Relaxed structures: SrPbZr2O6

In SrPbZr2O6, every Pb atom was replaced by Ca, Sn or Ba. Each began in the structure of SrPbZr2O6, and the atoms and the lattice relaxed within its symmetry.

SrSnZr2O6 (P4/mmm), unstable to distortion according to a learned potential, relaxed in r2SCAN:
{"group": "P4/mmm", "cell": {"a": 4.147, "c": 8.299}, "sites": [["O", "1c", 0.5, 0.5, 0], ["O", "1d", 0.5, 0.5, 0.5], ["O", "4i", 0, 0.5, 0.2447], ["Sn", "1b", 0, 0, 0.5], ["Sr", "1a", 0, 0, 0], ["Zr", "2h", 0.5, 0.5, 0.2496]]}

SrBaZr2O6 (P4/mmm), held on the lattice of SrPbZr2O6, relaxed in r2SCAN:
{"group": "P4/mmm", "cell": {"a": 4.152, "c": 8.309}, "sites": [["Ba", "1b", 0, 0, 0.5], ["O", "1c", 0.5, 0.5, 0], ["O", "1d", 0.5, 0.5, 0.5], ["O", "4i", 0, 0.5, 0.2432], ["Sr", "1a", 0, 0, 0], ["Zr", "2h", 0.5, 0.5, 0.2467]]}

SrBaZr2O6 (P4/mmm), held on the lattice of SrPbZr2O6, relaxed in PBE:
{"group": "P4/mmm", "cell": {"a": 4.178, "c": 8.361}, "sites": [["Ba", "1b", 0, 0, 0.5], ["O", "1c", 0.5, 0.5, 0], ["O", "1d", 0.5, 0.5, 0.5], ["O", "4i", 0, 0.5, 0.2436], ["Sr", "1a", 0, 0, 0], ["Zr", "2h", 0.5, 0.5, 0.2469]]}
